Relaxed structures: BaZrS3

Biaxial strain was applied to BaZrS3 in the (010) plane. Positive strain is tensile. Indices refer to the conventional cell of the ordered crystal (Pnma). The atoms and the rest of the lattice relaxed, so that the only stress is the imposed one.

BaZrS3 (Pnma), relaxed in PBE (Quantum ESPRESSO):
{"group": "Pnma", "cell": {"a": 7.168, "b": 10.035, "c": 7.027}, "sites": [["Ba", "4c", 0.0524, 0.25, 0.0118], ["S", "4c", 0.0074, 0.75, 0.4337], ["S", "8d", 0.2095, 0.5348, 0.7907], ["Zr", "4b", 0, 0, 0.5]]}

BaZrS3 (Pnma), -1.5% biaxial strain in the (010) plane, relaxed in PBE (Quantum ESPRESSO):
{"group": "Pnma", "cell": {"a": 7.06, "b": 10.147, "c": 6.921}, "sites": [["Ba", "4c", 0.0529, 0.25, 0.0121], ["S", "4c", 0.004, 0.75, 0.4397], ["S", "8d", 0.2027, 0.5315, 0.798], ["Zr", "4b", 0, 0, 0.5]]}

BaZrS3 (Pnma), -3% biaxial strain in the (010) plane, relaxed in PBE (Quantum ESPRESSO):
{"group": "Pnma", "cell": {"a": 6.953, "b": 10.299, "c": 6.816}, "sites": [["Ba", "4c", 0.0497, 0.25, 0.0113], ["S", "4c", 0.0003, 0.75, 0.4515], ["S", "8d", 0.1931, 0.525, 0.8082], ["Zr", "4b", 0, 0, 0.5]]}

BaZrS3 (Pnma), -4.5% biaxial strain in the (010) plane, relaxed in PBE (Quantum ESPRESSO):
{"group": "Pnma", "cell": {"a": 6.845, "b": 10.507, "c": 6.711}, "sites": [["Ba", "4c", 0.03, 0.25, 0.0063], ["S", "4c", 0.0013, 0.25, 0.5231], ["S", "8d", 0.1818, 0.5119, 0.8202], ["Zr", "4b", 0, 0, 0.5]]}

BaZrS3 (Pnma), -4.5% biaxial strain in the (010) plane, other dimensions held, relaxed in PBE (Quantum ESPRESSO):
{"group": "Pnma", "cell": {"a": 6.845, "b": 10.035, "c": 6.711}, "sites": [["Ba", "4c", 0.0553, 0.25, 0.0131], ["S", "4c", 0.0036, 0.25, 0.5546], ["S", "8d", 0.1912, 0.5277, 0.8102], ["Zr", "4b", 0, 0, 0.5]]}
